Relaxed structures: TbAgTe2

Hydrostatic pressure was applied to TbAgTe2. The atoms and the lattice relaxed at each pressure.

TbAgTe2 (P-421m), spin-polarized, relaxed in PBEsol:
{"group": "P-42_1m", "cell": {"a": 6.968, "c": 9.4}, "sites": [["Ag", "4d", 0, 0, 0.25], ["Tb", "2c", 0, 0.5, 0.1534], ["Tb", "2c", 0, 0.5, 0.6537], ["Te", "4e", 0.2015, 0.7015, 0.396], ["Te", "4e", 0.2016, 0.7016, 0.896]]}

TbAgTe2 (P-421m), spin-polarized, relaxed in HSEsol:
{"group": "P-42_1m", "cell": {"a": 7.051, "c": 9.32}, "sites": [["Ag", "4d", 0, 0, 0.25], ["Tb", "2c", 0, 0.5, 0.151], ["Tb", "2c", 0, 0.5, 0.6511], ["Te", "4e", 0.2021, 0.7021, 0.3936], ["Te", "4e", 0.2021, 0.7021, 0.8936]]}

TbAgTe2 (P-421m), spin-polarized, relaxed in HSE06:
{"group": "P-42_1m", "cell": {"a": 7.177, "c": 9.39}, "sites": [["Ag", "4d", 0, 0, 0.2499], ["Tb", "2c", 0, 0.5, 0.1477], ["Tb", "2c", 0, 0.5, 0.6473], ["Te", "4e", 0.2015, 0.7015, 0.8905], ["Te", "4e", 0.2018, 0.7018, 0.3907]]}

TbAgTe2 (P-421m), at 1 GPa, spin-polarized, relaxed in PBEsol:
{"group": "P-42_1m", "cell": {"a": 6.92, "c": 9.308}, "sites": [["Ag", "4d", 0, 0, 0.2502], ["Tb", "2c", 0, 0.5, 0.1574], ["Tb", "2c", 0, 0.5, 0.6571], ["Te", "4e", 0.2026, 0.7026, 0.8995], ["Te", "4e", 0.2026, 0.7026, 0.3997]]}

TbAgTe2 (P-421m), at 1 GPa, spin-polarized, relaxed in HSEsol:
{"group": "P-42_1m", "cell": {"a": 7.003, "c": 9.247}, "sites": [["Ag", "4d", 0, 0, 0.2501], ["Tb", "2c", 0, 0.5, 0.1543], ["Tb", "2c", 0, 0.5, 0.6543], ["Te", "4e", 0.2029, 0.7029, 0.8966], ["Te", "4e", 0.2029, 0.7029, 0.3966]]}

TbAgTe2 (P-421m), at 1.5 GPa, spin-polarized, relaxed in PBEsol:
{"group": "P-42_1m", "cell": {"a": 6.889, "c": 9.27}, "sites": [["Ag", "4d", 0, 0, 0.2497], ["Tb", "2c", 0, 0.5, 0.1597], ["Tb", "2c", 0, 0.5, 0.6596], ["Te", "4e", 0.2033, 0.7033, 0.9019], ["Te", "4e", 0.2033, 0.7033, 0.402]]}

TbAgTe2 (P-421m), at 1.5 GPa, spin-polarized, relaxed in HSE06:
{"group": "P-42_1m", "cell": {"a": 7.092, "c": 9.302}, "sites": [["Ag", "4d", 0, 0, 0.2499], ["Tb", "2c", 0, 0.5, 0.1515], ["Tb", "2c", 0, 0.5, 0.6512], ["Te", "4e", 0.2023, 0.7023, 0.8943], ["Te", "4e", 0.2024, 0.7024, 0.3944]]}
